Hf4Zr4Mo3WIr4 (P-43m)

This crystal was built from HfZrMoIr (F-43m) by replacing 25% of the Mo by W in an ordered pattern.

Our DFT code relaxed the cell in r2SCAN, with our DFT code's soft PAW datasets, plane waves to 500 eV, Gaussian smearing of 0.1 eV. A copy was also relaxed with the hybrid HSE06 (our DFT code) and PBEsol (VASP).

Computing times, on virtual CPUs of a shared AMD EPYC server
Method | k-points | One run
r2SCAN (our DFT code) | 5×5×5 | 80 s on 1 CPU
r2SCAN (VASP) | 5×5×5 | not given
PBEsol (VASP) | 5×5×5 | not given
r2SCAN+SOC (our DFT code) | 5×5×5 | 76 s on 4 CPUs
r2SCAN-L (VASP) | 5×5×5 | not given
HSE06 (our DFT code) | 5×5×5 | 2 min on 12 CPUs
PBEsol+DMFT (w2dynamics) | 6×6×6 | not given
One run is the wall time to compute the 16-atom cell from scratch, at fixed geometry with those k-points, plus any analysis of its bands, orbitals and charges, which differs between methods. DMFT's k-points and times are for primitive cells, which can have fewer atoms, and one run covers its bands and all the iterations of its loop.

HSE06 tends to make a metal's bands too wide and its moments too large, so a GGA is often nearer to measurement. The density of states is a broadened average over interpolated bands, and can be 20% or more from the value at the Fermi level itself.

Property | r2SCAN | HSE06 | PBEsol
Formation energy (eV/atom) | −0.553 | −0.587 | −0.527
Volume per atom (Å³) | 17.69 | 17.59 | 17.26
Density of states within 0.4 eV of E_F (states/eV per atom) | 0.76 | 0.64 | 0.77

It has no band gap in r2SCAN. It has none in HSE06 either. Dynamical mean-field theory (PBEsol+DMFT in w2dynamics; U = 3.2 eV and J = 0.53 eV on Mo d) describes the paramagnet at 600 K. Such results depend on U and J. The paramagnet is a Fermi liquid. It has a mass enhancement of 1.1 and no large unscreened d moment.

At 0 K, the machine-learned potential PET-MAD-S 1.6 finds no imaginary vibration at the zone centre.

The crystal is cubic (P-43m). Its primitive cell in extended XYZ format, in Å:
16
Lattice="-6.566 0 0 0 0 -6.566 0 -6.566 0" pbc="T T T"
Zr -3.287 -3.287 -3.287
Zr -3.287 -6.562 -6.562
Zr -6.562 -6.562 -3.287
Zr -6.562 -3.287 -6.562
W -1.641 -1.641 -1.641
Mo -1.641 -4.924 -4.924
Mo -4.924 -4.924 -1.641
Mo -4.924 -1.641 -4.924
Hf -6.564 -6.564 -6.564
Hf -6.564 -3.285 -3.285
Hf -3.285 -3.285 -6.564
Hf -3.285 -6.564 -3.285
Ir -4.924 -4.924 -4.924
Ir -4.924 -1.641 -1.641
Ir -1.641 -1.641 -4.924
Ir -1.641 -4.924 -1.641